Relaxed structures: Sr2ZnBi2

A uniaxial stress strained Sr2ZnBi2 along [001]. Positive strain is tensile. The atoms and the rest of the lattice relaxed, so that the only stress is the imposed one.

Sr2ZnBi2 (Ibam), relaxed in r2SCAN (VASP):
{"group": "Ibam", "cell": {"a": 7.044, "b": 13.851, "c": 6.919}, "sites": [["Bi", "8j", 0.2172, 0.3819, 0], ["Sr", "8j", 0.2065, 0.1345, 0], ["Zn", "4b", 0, 0.5, 0.25]]}

Sr2ZnBi2 (Ibam), -1.2% uniaxial strain along [001], relaxed in r2SCAN (VASP):
{"group": "Ibam", "cell": {"a": 7.069, "b": 13.872, "c": 6.836}, "sites": [["Bi", "8j", 0.2175, 0.3816, 0], ["Sr", "8j", 0.2057, 0.1345, 0], ["Zn", "4b", 0, 0.5, 0.25]]}

Sr2ZnBi2 (Ibam), -1.2% uniaxial strain along [001], relaxed in PBE (VASP):
{"group": "Ibam", "cell": {"a": 7.115, "b": 13.955, "c": 6.886}, "sites": [["Bi", "8j", 0.2183, 0.38, 0], ["Sr", "8j", 0.2059, 0.1334, 0], ["Zn", "4b", 0, 0.5, 0.25]]}

Sr2ZnBi2 (Ibam), -1.2% uniaxial strain along [001], relaxed in PBE+D3 (CP2K):
{"group": "Ibam", "cell": {"a": 7.08, "b": 13.87, "c": 6.865}, "sites": [["Bi", "8j", 0.2206, 0.3778, 0], ["Sr", "8j", 0.2061, 0.1323, 0], ["Zn", "4b", 0, 0.5, 0.25]]}

Sr2ZnBi2 (Ibam), +1.2% uniaxial strain along [001], relaxed in r2SCAN (VASP):
{"group": "Ibam", "cell": {"a": 7.02, "b": 13.829, "c": 7.002}, "sites": [["Bi", "8j", 0.217, 0.3823, 0], ["Sr", "8j", 0.2072, 0.1346, 0], ["Zn", "4b", 0, 0.5, 0.25]]}

Sr2ZnBi2 (Ibam), +1.2% uniaxial strain along [001], relaxed in PBE (VASP):
{"group": "Ibam", "cell": {"a": 7.063, "b": 13.908, "c": 7.053}, "sites": [["Bi", "8j", 0.2178, 0.3808, 0], ["Sr", "8j", 0.2075, 0.1336, 0], ["Zn", "4b", 0, 0.5, 0.25]]}

Sr2ZnBi2 (Ibam), +1.2% uniaxial strain along [001], relaxed in PBE+D3 (CP2K):
{"group": "Ibam", "cell": {"a": 7.031, "b": 13.83, "c": 7.031}, "sites": [["Bi", "8j", 0.2203, 0.3786, 0], ["Sr", "8j", 0.2079, 0.1326, 0], ["Zn", "4b", 0, 0.5, 0.25]]}

Sr2ZnBi2 (Ibam), +2.4% uniaxial strain along [001], relaxed in r2SCAN (VASP):
{"group": "Ibam", "cell": {"a": 7.0, "b": 13.805, "c": 7.085}, "sites": [["Bi", "8j", 0.2165, 0.3826, 0], ["Sr", "8j", 0.2076, 0.1346, 0], ["Zn", "4b", 0, 0.5, 0.25]]}

Sr2ZnBi2 (Ibam), +2.4% uniaxial strain along [001], relaxed in PBE (VASP):
{"group": "Ibam", "cell": {"a": 7.041, "b": 13.884, "c": 7.137}, "sites": [["Bi", "8j", 0.2174, 0.3811, 0], ["Sr", "8j", 0.208, 0.1337, 0], ["Zn", "4b", 0, 0.5, 0.25]]}

Sr2ZnBi2 (Ibam), +2.4% uniaxial strain along [001], relaxed in PBE+D3 (CP2K):
{"group": "Ibam", "cell": {"a": 7.01, "b": 13.809, "c": 7.115}, "sites": [["Bi", "8j", 0.2199, 0.379, 0], ["Sr", "8j", 0.2085, 0.1326, 0], ["Zn", "4b", 0, 0.5, 0.25]]}

Sr2ZnBi2 (Ibam), +2.4% uniaxial strain along [001], other dimensions held, relaxed in r2SCAN (VASP):
{"group": "Ibam", "cell": {"a": 7.043, "b": 13.853, "c": 7.085}, "sites": [["Bi", "8j", 0.2161, 0.3827, 0], ["Sr", "8j", 0.2075, 0.1345, 0], ["Zn", "4b", 0, 0.5, 0.25]]}

Sr2ZnBi2 (Ibam), +2.4% uniaxial strain along [001], other dimensions held, relaxed in PBE (VASP):
{"group": "Ibam", "cell": {"a": 7.088, "b": 13.932, "c": 7.137}, "sites": [["Bi", "8j", 0.2169, 0.3813, 0], ["Sr", "8j", 0.2078, 0.1335, 0], ["Zn", "4b", 0, 0.5, 0.25]]}

Sr2ZnBi2 (Ibam), +2.4% uniaxial strain along [001], other dimensions held, relaxed in PBE+D3 (CP2K):
{"group": "Ibam", "cell": {"a": 7.054, "b": 13.85, "c": 7.115}, "sites": [["Bi", "8j", 0.2195, 0.3791, 0], ["Sr", "8j", 0.2081, 0.1325, 0], ["Zn", "4b", 0, 0.5, 0.25]]}
